Relaxed structures: BaSrMg2Si2

One point defect at a time was put into BaSrMg2Si2: Si vacancy (site 1 of 2); Si vacancy (site 2 of 2). The perfect cell has 24 atoms. Its lattice was held, and the atoms relaxed.

BaSrMg2Si2 (P4mm), relaxed in MS1 (VASP):
{"group": "P4mm", "cell": {"a": 4.592, "c": 7.795}, "sites": [["Ba", "1a", 0, 0, 0.0021], ["Mg", "2c", 0, 0.5, 0.3436], ["Si", "1a", 0, 0, 0.5542], ["Si", "1b", 0.5, 0.5, 0.137], ["Sr", "1b", 0.5, 0.5, 0.6734]]}

A neutral Si vacancy (site 1 of 2) in BaSrMg2Si2 (P4mm), 24-atom cell, relaxed in r2SCAN (VASP):
{"group": "I4mm", "cell": {"a": 9.184, "c": 15.446}, "sites": [["Ba", "2a", 0, 0, 0.0046], ["Ba", "2a", 0, 0, 0.499], ["Ba", "4b", 0, 0.5, 0.0026], ["Mg", "8d", 0, 0.2506, 0.8299], ["Mg", "8d", 0, 0.2533, 0.3275], ["Si", "2a", 0, 0, 0.7241], ["Si", "4b", 0, 0.5, 0.222], ["Si", "8c", 0.2493, 0.2493, 0.4303], ["Sr", "8c", 0.2392, 0.2392, 0.661]]}

A neutral Si vacancy (site 1 of 2) in BaSrMg2Si2 (P4mm), 24-atom cell, relaxed in PBEsol (VASP):
{"group": "I4mm", "cell": {"a": 9.091, "c": 15.277}, "sites": [["Ba", "2a", 0, 0, 0.0037], ["Ba", "2a", 0, 0, 0.4996], ["Ba", "4b", 0, 0.5, 0.0025], ["Mg", "8d", 0, 0.2509, 0.8299], ["Mg", "8d", 0, 0.2521, 0.3279], ["Si", "2a", 0, 0, 0.7226], ["Si", "4b", 0, 0.5, 0.2207], ["Si", "8c", 0.2493, 0.2493, 0.4329], ["Sr", "8c", 0.239, 0.239, 0.659]]}

A neutral Si vacancy (site 1 of 2) in BaSrMg2Si2 (P4mm), 24-atom cell, relaxed in MS1 (VASP):
{"group": "I4mm", "cell": {"a": 9.184, "c": 15.59}, "sites": [["Ba", "2a", 0, 0, 0.0004], ["Ba", "2a", 0, 0, 0.4973], ["Ba", "4b", 0, 0.5, 0.0022], ["Mg", "8d", 0, 0.2511, 0.8297], ["Mg", "8d", 0, 0.2532, 0.3286], ["Si", "2a", 0, 0, 0.724], ["Si", "4b", 0, 0.5, 0.2223], ["Si", "8c", 0.2492, 0.2492, 0.4304], ["Sr", "8c", 0.2403, 0.2403, 0.6615]]}

A neutral Si vacancy (site 2 of 2) in BaSrMg2Si2 (P4mm), 24-atom cell, relaxed in r2SCAN (VASP):
{"group": "I4mm", "cell": {"a": 9.184, "c": 15.446}, "sites": [["Ba", "8c", 0.2466, 0.2466, 0.2499], ["Mg", "8d", 0, 0.2523, 0.079], ["Mg", "8d", 0, 0.2531, 0.5745], ["Si", "2a", 0, 0, 0.1811], ["Si", "4b", 0, 0.5, 0.1819], ["Si", "8c", 0.2497, 0.2497, 0.4744], ["Sr", "2a", 0, 0, 0.4116], ["Sr", "2a", 0, 0, 0.9229], ["Sr", "4b", 0, 0.5, 0.4086]]}

A neutral Si vacancy (site 2 of 2) in BaSrMg2Si2 (P4mm), 24-atom cell, relaxed in PBEsol (VASP):
{"group": "I4mm", "cell": {"a": 9.091, "c": 15.277}, "sites": [["Ba", "8c", 0.2456, 0.2456, 0.2506], ["Mg", "8d", 0, 0.2521, 0.079], ["Mg", "8d", 0, 0.2522, 0.5754], ["Si", "2a", 0, 0, 0.184], ["Si", "4b", 0, 0.5, 0.1843], ["Si", "8c", 0.2499, 0.2499, 0.4726], ["Sr", "2a", 0, 0, 0.4101], ["Sr", "2a", 0, 0, 0.92], ["Sr", "4b", 0, 0.5, 0.4077]]}

A neutral Si vacancy (site 2 of 2) in BaSrMg2Si2 (P4mm), 24-atom cell, relaxed in MS1 (VASP):
{"group": "I4mm", "cell": {"a": 9.184, "c": 15.59}, "sites": [["Ba", "8c", 0.2465, 0.2465, 0.249], ["Mg", "8d", 0, 0.2522, 0.0791], ["Mg", "8d", 0, 0.2528, 0.5748], ["Si", "2a", 0, 0, 0.1815], ["Si", "4b", 0, 0.5, 0.1821], ["Si", "8c", 0.2495, 0.2495, 0.4745], ["Sr", "2a", 0, 0, 0.4129], ["Sr", "2a", 0, 0, 0.9224], ["Sr", "4b", 0, 0.5, 0.4089]]}
